Crystal record: TiAg2Sb (P4/mmm)

TiAg2Sb was derived from TiCu2Sb (P4/mmm) by replacing Cu by Ag.

Method
The geometry is from r2SCAN (our DFT code, 500 eV cutoff) under symmetry constraints. Values from the hybrid HSE06 (our DFT code) follow a separate relaxation.

Computing times, on virtual CPUs of a shared AMD EPYC server
Method | k-points | One run
r2SCAN (our DFT code) | 9×9×9 | 27 s on 1 CPU
r2SCAN+SOC (our DFT code) | 9×9×9 | 43 s on 2 CPUs
MS-B86bl (VASP) | 9×9×9 | not given
HSE06 (our DFT code) | 7×7×7 | 35 s on 2 CPUs
HISS (our DFT code) | 7×7×7 | 36 s on 2 CPUs
One run is the wall time to compute the 4-atom cell from scratch, at fixed geometry with those k-points, plus any analysis of its bands, orbitals and charges, which differs between methods.

The plasma energy is the unscreened one, from the bands' slopes on the Fermi surface, which was sampled on a fine grid of its own, and not on the k-mesh. It is not the plasmon's energy, which is shifted by transitions between bands. Among metals that have been measured, Drude fits to optical data mostly come within 10% of such values for simple and noble metals. They are up to about 40% lower for transition metals and their compounds, and lower still for strongly correlated ones. The mean over directions is a root mean square, and can be far from the value in any one direction: here the values in the basal plane and along c differ by a factor of up to 1.8. The resistivity is only the part that phonons cause in a perfect, ordered crystal, by the Boltzmann equation with harmonic phonons and no thermal expansion. In tests, half of 74 compounds measured 1.1 to 2 times r2SCAN's value, or 1.2 to 2.1 times PBEsol's, in part from their defects. A quarter measured more, carbides often several times as much, and a few about a third less than was computed. The mean over directions is the inverse of the mean conductivity, and is near a polycrystal's value. HSE06 tends to make a metal's bands too wide and its moments too large, so a GGA is often nearer to measurement.

Structure
data_TiAg2Sb
_symmetry_space_group_name_H-M 'P4/mmm'
_symmetry_Int_Tables_number 123
_cell_length_a 4.007
_cell_length_b 4.007
_cell_length_c 4.629
_cell_angle_alpha 90
_cell_angle_beta 90
_cell_angle_gamma 90
loop_
_atom_site_label
_atom_site_fract_x
_atom_site_fract_y
_atom_site_fract_z
Ti1 0 0 0
Ag1 0 0.5 0.5
Sb1 0.5 0.5 0

Stability
At 0 K, r2SCAN finds no imaginary vibration in a supercell of 108 atoms.

Properties
Formation energy (eV/atom): r2SCAN gives −0.095, HSE06 gives −0.101
Volume per atom (Å³): r2SCAN gives 18.58, HSE06 gives 18.54
Resistivity from phonons at 300 K (mean over directions), in μΩ cm: r2SCAN gives 24.8
Drude plasma energy (mean over directions), in eV: r2SCAN gives 3.68

It has no band gap in r2SCAN, and the states at the Fermi level are mainly Ti d. It has none in HSE06 or HISS either. BLYP in the program VASP disagrees on the volume per atom, giving 20.42 Å³.